Relaxed structures: LiLuTe2

One point defect at a time was put into LiLuTe2: Li vacancy; Te vacancy; H interstitial. The perfect cell has 36 atoms. Its lattice was held, and the atoms relaxed.

LiLuTe2 (P-3m1), relaxed in r2SCAN:
{"group": "P-3m1", "cell": {"a": 4.247, "c": 7.106}, "sites": [["Li", "1a", 0, 0, 0], ["Lu", "1b", 0, 0, 0.5], ["Te", "2d", "1/3", "2/3", 0.7495]]}

LiLuTe2 (P-3m1), relaxed in r2SCAN+rVV10:
{"group": "P-3m1", "cell": {"a": 4.22, "c": 7.042}, "sites": [["Li", "1a", 0, 0, 0], ["Lu", "1b", 0, 0, 0.5], ["Te", "2d", "1/3", "2/3", 0.7519]]}

A neutral Li vacancy in LiLuTe2 (P-3m1), 36-atom cell, relaxed in r2SCAN:
{"group": "R-3m", "cell": {"a": 12.741, "c": 21.317}, "sites": [["Li", "6c", 0, 0, 0.3323], ["Li", "18f", 0, 0.3298, 0], ["Lu", "3b", 0, 0, 0.5], ["Lu", "6c", 0, 0, 0.163], ["Lu", "18g", 0, 0.3359, 0.5], ["Te", "18h", 0.1102, 0.5551, 0.5837], ["Te", "18h", 0.1105, 0.221, 0.2494], ["Te", "18h", 0.1107, 0.5554, 0.2494]]}

A neutral Li vacancy in LiLuTe2 (P-3m1), 36-atom cell, relaxed in PBEsol:
{"group": "R-3m", "cell": {"a": 12.538, "c": 20.885}, "sites": [["Li", "6c", 0, 0, 0.333], ["Li", "18f", 0, 0.3312, 0], ["Lu", "3b", 0, 0, 0.5], ["Lu", "6c", 0, 0, 0.1638], ["Lu", "18g", 0, 0.3364, 0.5], ["Te", "18h", 0.1105, 0.5552, 0.251], ["Te", "18h", 0.1106, 0.2213, 0.2514], ["Te", "18h", 0.1109, 0.2217, 0.9191]]}

A neutral Li vacancy in LiLuTe2 (P-3m1), 36-atom cell, relaxed in r2SCAN+rVV10:
{"group": "R-3m", "cell": {"a": 12.661, "c": 21.125}, "sites": [["Li", "6c", 0, 0, 0.3325], ["Li", "18f", 0, 0.3304, 0], ["Lu", "3b", 0, 0, 0.5], ["Lu", "6c", 0, 0, 0.1631], ["Lu", "18g", 0, 0.3361, 0.5], ["Te", "18h", 0.1105, 0.2211, 0.2502], ["Te", "18h", 0.1107, 0.5553, 0.2502], ["Te", "18h", 0.1107, 0.5554, 0.5847]]}

A neutral Te vacancy in LiLuTe2 (P-3m1), 36-atom cell, spin-polarized, relaxed in r2SCAN:
{"group": "R3m", "cell": {"a": 12.741, "c": 21.317}, "sites": [["Li", "9b", 0.214, 0.4279, 0.7822], ["Li", "9b", 0.22, 0.11, 0.7766], ["Li", "9b", 0.2217, 0.4434, 0.1107], ["Lu", "9b", 0.2193, 0.4385, 0.6083], ["Lu", "9b", 0.2213, 0.1107, 0.2781], ["Lu", "9b", 0.2219, 0.4438, 0.2776], ["Te", "3a", 0, 0, 0.3616], ["Te", "3a", 0, 0, 0.6939], ["Te", "9b", 0.1099, 0.2198, 0.8622], ["Te", "9b", 0.1105, 0.221, 0.1937], ["Te", "9b", 0.1107, 0.2213, 0.5269], ["Te", "18c", 0.0034, 0.3364, 0.6944]]}

A neutral Te vacancy in LiLuTe2 (P-3m1), 36-atom cell, spin-polarized, relaxed in PBEsol:
{"group": "R3m", "cell": {"a": 12.538, "c": 20.885}, "sites": [["Li", "9b", 0.2169, 0.4338, 0.7815], ["Li", "9b", 0.2203, 0.1101, 0.7768], ["Li", "9b", 0.2218, 0.4436, 0.1107], ["Lu", "9b", 0.2185, 0.4371, 0.6084], ["Lu", "9b", 0.2214, 0.1107, 0.2781], ["Lu", "9b", 0.2219, 0.4438, 0.2778], ["Te", "3a", 0, 0, 0.3635], ["Te", "3a", 0, 0, 0.6958], ["Te", "9b", 0.1098, 0.2197, 0.8608], ["Te", "9b", 0.1104, 0.2208, 0.5251], ["Te", "9b", 0.1105, 0.2211, 0.192], ["Te", "18c", 0.003, 0.336, 0.6963]]}

A neutral Te vacancy in LiLuTe2 (P-3m1), 36-atom cell, spin-polarized, relaxed in r2SCAN+rVV10:
{"group": "R3m", "cell": {"a": 12.661, "c": 21.125}, "sites": [["Li", "9b", 0.2155, 0.431, 0.4484], ["Li", "9b", 0.2204, 0.1102, 0.4434], ["Li", "9b", 0.2219, 0.4438, 0.7775], ["Lu", "9b", 0.2197, 0.4393, 0.2752], ["Lu", "9b", 0.2214, 0.1107, 0.9447], ["Lu", "9b", 0.2219, 0.4438, 0.9443], ["Te", "3a", 0, 0, 0.0291], ["Te", "3a", 0, 0, 0.3614], ["Te", "9b", 0.11, 0.22, 0.528], ["Te", "9b", 0.1105, 0.2209, 0.8595], ["Te", "9b", 0.1108, 0.2216, 0.193], ["Te", "18c", 0.0033, 0.3363, 0.3619]]}

A neutral H interstitial in LiLuTe2 (P-3m1), 36-atom cell, relaxed in r2SCAN:
{"group": "R3m", "cell": {"a": 12.741, "c": 21.317}, "sites": [["H", "3a", 0, 0, 0.9185], ["Li", "9b", 0.2183, 0.4366, 0.4437], ["Li", "9b", 0.2213, 0.4426, 0.7773], ["Li", "9b", 0.222, 0.4441, 0.1109], ["Lu", "9b", 0.1942, 0.0971, 0.9424], ["Lu", "9b", 0.2214, 0.1107, 0.6109], ["Lu", "9b", 0.222, 0.444, 0.9441], ["Te", "3a", 0, 0, 0.0454], ["Te", "3a", 0, 0, 0.3607], ["Te", "3a", 0, 0, 0.6947], ["Te", "9b", 0.1025, 0.5512, 0.5224], ["Te", "9b", 0.1058, 0.5529, 0.1963], ["Te", "9b", 0.1095, 0.5548, 0.8622], ["Te", "18c", 0.0044, 0.3372, 0.6919]]}

A neutral H interstitial in LiLuTe2 (P-3m1), 36-atom cell, relaxed in PBEsol:
{"group": "R3m", "cell": {"a": 12.538, "c": 20.885}, "sites": [["H", "3a", 0, 0, 0.9171], ["Li", "9b", 0.2191, 0.4381, 0.4435], ["Li", "9b", 0.2215, 0.443, 0.7778], ["Li", "9b", 0.2218, 0.1109, 0.4443], ["Lu", "9b", 0.196, 0.098, 0.9427], ["Lu", "9b", 0.2214, 0.1107, 0.611], ["Lu", "9b", 0.2217, 0.4435, 0.944], ["Te", "3a", 0, 0, 0.0459], ["Te", "3a", 0, 0, 0.3621], ["Te", "3a", 0, 0, 0.6967], ["Te", "9b", 0.1034, 0.5517, 0.5208], ["Te", "9b", 0.1057, 0.5528, 0.1948], ["Te", "9b", 0.1096, 0.5548, 0.8603], ["Te", "18c", 0.0045, 0.337, 0.6938]]}

A neutral H interstitial in LiLuTe2 (P-3m1), 36-atom cell, relaxed in r2SCAN+rVV10:
{"group": "R3m", "cell": {"a": 12.661, "c": 21.125}, "sites": [["H", "3a", 0, 0, 0.5849], ["Li", "9b", 0.2186, 0.4372, 0.1103], ["Li", "9b", 0.2213, 0.4426, 0.4441], ["Li", "9b", 0.2222, 0.4444, 0.7776], ["Lu", "9b", 0.1948, 0.0974, 0.6092], ["Lu", "9b", 0.2214, 0.1107, 0.2776], ["Lu", "9b", 0.222, 0.4439, 0.6107], ["Te", "3a", 0, 0, 0.0282], ["Te", "3a", 0, 0, 0.3623], ["Te", "3a", 0, 0, 0.7126], ["Te", "9b", 0.1026, 0.5513, 0.1883], ["Te", "9b", 0.1058, 0.5529, 0.8622], ["Te", "9b", 0.1095, 0.5548, 0.528], ["Te", "18c", 0.0043, 0.3371, 0.3594]]}
